Relaxed structures: SiC

The amount of Se in SiC was varied, by putting it in place of one C atom (site 4 of 4) in cells of 64 and 16 atoms. In each cell the atoms and the lattice relaxed.

Se substituting for C (site 4 of 4) in SiC (P63mc), 3.12% Se, relaxed in r2SCAN:
{"group": "P3m1", "cell": {"a": 6.2, "c": 20.307}, "sites": [["C", "1a", 0, 0, 0.2194], ["C", "1a", 0, 0, 0.4678], ["C", "1b", "1/3", "2/3", 0.0974], ["C", "1b", "1/3", "2/3", 0.5905], ["C", "1c", "2/3", "1/3", 0.3441], ["C", "1c", "2/3", "1/3", 0.716], ["C", "1c", "2/3", "1/3", 0.9692], ["C", "3d", 0.1666, 0.3332, 0.344], ["C", "3d", 0.1667, 0.3333, 0.9743], ["C", "3d", 0.1687, 0.3374, 0.7149], ["C", "3d", 0.3335, 0.1668, 0.5917], ["C", "3d", 0.3347, 0.1673, 0.0957], ["C", "3d", 0.5001, 0.0002, 0.4676], ["C", "3d", 0.5003, 0.0005, 0.22], ["C", "3d", 0.5046, 0.0091, 0.8412], ["Se", "1a", 0, 0, 0.8474], ["Si", "1a", 0, 0, 0.1259], ["Si", "1a", 0, 0, 0.3745], ["Si", "1a", 0, 0, 0.7367], ["Si", "1b", "1/3", "2/3", 0.0044], ["Si", "1b", "1/3", "2/3", 0.4976], ["Si", "1c", "2/3", "1/3", 0.2508], ["Si", "1c", "2/3", "1/3", 0.6228], ["Si", "1c", "2/3", "1/3", 0.8745], ["Si", "3d", 0.1666, 0.3332, 0.2505], ["Si", "3d", 0.1679, 0.3358, 0.6216], ["Si", "3d", 0.2055, 0.411, 0.8843], ["Si", "3d", 0.3335, 0.1667, 0.4983], ["Si", "3d", 0.3338, 0.1669, 0.0024], ["Si", "3d", 0.5001, 0.0002, 0.3744], ["Si", "3d", 0.5002, 0.0003, 0.1269], ["Si", "3d", 0.5011, 0.0021, 0.7485]]}

Se substituting for C (site 4 of 4) in SiC (P63mc), 3.12% Se, relaxed in PBEsol:
{"group": "P3m1", "cell": {"a": 6.2, "c": 20.306}, "sites": [["C", "1a", 0, 0, 0.2194], ["C", "1a", 0, 0, 0.4678], ["C", "1b", "1/3", "2/3", 0.0976], ["C", "1b", "1/3", "2/3", 0.5904], ["C", "1c", "2/3", "1/3", 0.3442], ["C", "1c", "2/3", "1/3", 0.7159], ["C", "1c", "2/3", "1/3", 0.9692], ["C", "3d", 0.1666, 0.3331, 0.3441], ["C", "3d", 0.1666, 0.3332, 0.9743], ["C", "3d", 0.169, 0.338, 0.7149], ["C", "3d", 0.3335, 0.1668, 0.5917], ["C", "3d", 0.3347, 0.1674, 0.0958], ["C", "3d", 0.5001, 0.0002, 0.4676], ["C", "3d", 0.5003, 0.0005, 0.2201], ["C", "3d", 0.5045, 0.009, 0.8412], ["Se", "1a", 0, 0, 0.8472], ["Si", "1a", 0, 0, 0.1259], ["Si", "1a", 0, 0, 0.3745], ["Si", "1a", 0, 0, 0.7361], ["Si", "1b", "1/3", "2/3", 0.0046], ["Si", "1b", "1/3", "2/3", 0.4975], ["Si", "1c", "2/3", "1/3", 0.2508], ["Si", "1c", "2/3", "1/3", 0.6228], ["Si", "1c", "2/3", "1/3", 0.8746], ["Si", "3d", 0.1666, 0.3332, 0.2505], ["Si", "3d", 0.1679, 0.3358, 0.6215], ["Si", "3d", 0.2048, 0.4096, 0.8843], ["Si", "3d", 0.3336, 0.1668, 0.4983], ["Si", "3d", 0.334, 0.167, 0.0025], ["Si", "3d", 0.5001, 0.0002, 0.3744], ["Si", "3d", 0.5002, 0.0004, 0.127], ["Si", "3d", 0.501, 0.0021, 0.7484]]}

Se substituting for C (site 4 of 4) in SiC (P63mc), 3.12% Se, relaxed in HSE06:
{"group": "P3m1", "cell": {"a": 6.19, "c": 20.271}, "sites": [["C", "1a", 0, 0, 0.2194], ["C", "1a", 0, 0, 0.4678], ["C", "1b", "1/3", "2/3", 0.0976], ["C", "1b", "1/3", "2/3", 0.5905], ["C", "1c", "2/3", "1/3", 0.3442], ["C", "1c", "2/3", "1/3", 0.7159], ["C", "1c", "2/3", "1/3", 0.9692], ["C", "3d", 0.1666, 0.3332, 0.3441], ["C", "3d", 0.1667, 0.3333, 0.9743], ["C", "3d", 0.1688, 0.3375, 0.7149], ["C", "3d", 0.3335, 0.1668, 0.5917], ["C", "3d", 0.3347, 0.1673, 0.0958], ["C", "3d", 0.5001, 0.0002, 0.4676], ["C", "3d", 0.5003, 0.0005, 0.2201], ["C", "3d", 0.5045, 0.0091, 0.8412], ["Se", "1a", 0, 0, 0.8474], ["Si", "1a", 0, 0, 0.1259], ["Si", "1a", 0, 0, 0.3745], ["Si", "1a", 0, 0, 0.7366], ["Si", "1b", "1/3", "2/3", 0.0046], ["Si", "1b", "1/3", "2/3", 0.4976], ["Si", "1c", "2/3", "1/3", 0.2508], ["Si", "1c", "2/3", "1/3", 0.6228], ["Si", "1c", "2/3", "1/3", 0.8745], ["Si", "3d", 0.1666, 0.3332, 0.2505], ["Si", "3d", 0.1679, 0.3358, 0.6215], ["Si", "3d", 0.2055, 0.411, 0.8843], ["Si", "3d", 0.3335, 0.1668, 0.4983], ["Si", "3d", 0.3339, 0.167, 0.0024], ["Si", "3d", 0.5001, 0.0002, 0.3744], ["Si", "3d", 0.5002, 0.0003, 0.1269], ["Si", "3d", 0.5011, 0.0021, 0.7484]]}

Se substituting for C (site 4 of 4) in SiC (P63mc), 12.5% Se, spin-polarized, relaxed in r2SCAN:
16
Lattice="3.0716 0 0 -1.5358 2.6601 0 0 0 23.3915" pbc="T T T"
C 1.536 0.887 0.519
Si 0 0 1.14
C 0 0 3.035
Si 0 1.773 3.658
C 0 1.773 5.551
Si 1.536 0.887 6.179
C 1.536 0.887 8.077
Si 0 1.773 8.698
C 0 1.773 10.591
Si 0 0 11.215
C 0 0 13.109
Si 1.536 0.887 13.732
C 1.536 0.887 15.629
Si 0 1.773 16.251
Se 0 1.773 18.544
Si 1.536 0.887 22.013

Se substituting for C (site 4 of 4) in SiC (P63mc), 12.5% Se, spin-polarized, relaxed in PBEsol:
16
Lattice="3.0671 0 0 -1.5335 2.6562 0 0 0 23.0561" pbc="T T T"
C 1.534 0.885 0.393
Si 0 0 1.017
C 0 0 2.912
Si 0 1.771 3.535
C 0 1.771 5.428
Si 1.534 0.885 6.057
C 1.534 0.885 7.955
Si 0 1.771 8.577
C 0 1.771 10.47
Si 0 0 11.094
C 0 0 12.989
Si 1.534 0.885 13.612
C 1.534 0.885 15.51
Si 0 1.771 16.132
Se 0 1.771 18.439
Si 1.534 0.885 21.553
